AuAgZn2 (P4/mmm)

This crystal was derived from AuAgCd2 (Pmm2; itself made from AuCd by substitution) by replacing Cd by Zn.

The DFT code relaxed the cell in PBEsol, with the DFT code's soft PAW datasets, plane waves to 420 eV, Gaussian smearing of 0.1 eV. A copy was also relaxed with the machine-learned potential MACE-MPA-0.

Computing times, on virtual CPUs of a shared Intel Xeon (Granite Rapids) server
Method | k-points | One run
PBEsol | 12×8×8 | 87 s on 1 CPU
MACE-MPA-0 | n/a | under 1 s on 1 CPU
One run is the wall time to compute the 4-atom cell from scratch, at fixed geometry with those k-points, plus any analysis of its bands, orbitals and charges, which differs between methods.

The cell's proportions changed by 22% as it relaxed. The density of states is a broadened average over interpolated bands, and can be 20% or more from the value at the Fermi level itself. The Fermi velocity is from interpolated bands, which at times puts it 10 to 20% too low.

Property | PBEsol | MACE-MPA-0
Formation energy (eV/atom) | −0.154 | −0.136
Volume per atom (Å³) | 15.21 | 16.08
Bulk modulus (GPa) | n/a | 95
Density of states at E_F (states/eV per atom) | 0.23 | n/a
Mean Fermi velocity (10⁵ m/s) | 14.1 | n/a

It has no band gap in PBEsol.

At 0 K, MACE-MPA-0 finds it unstable, with imaginary vibration in a supercell of 32 atoms (down to 38i cm⁻¹).

The crystal is tetragonal, P4/mmm (No. 123), with a = 4.257 Å, c = 3.357 Å. Its sites are Ag 1d (1/2, 1/2, 1/2); Zn 2f (0, 1/2, 0); Au 1b (0, 0, 1/2).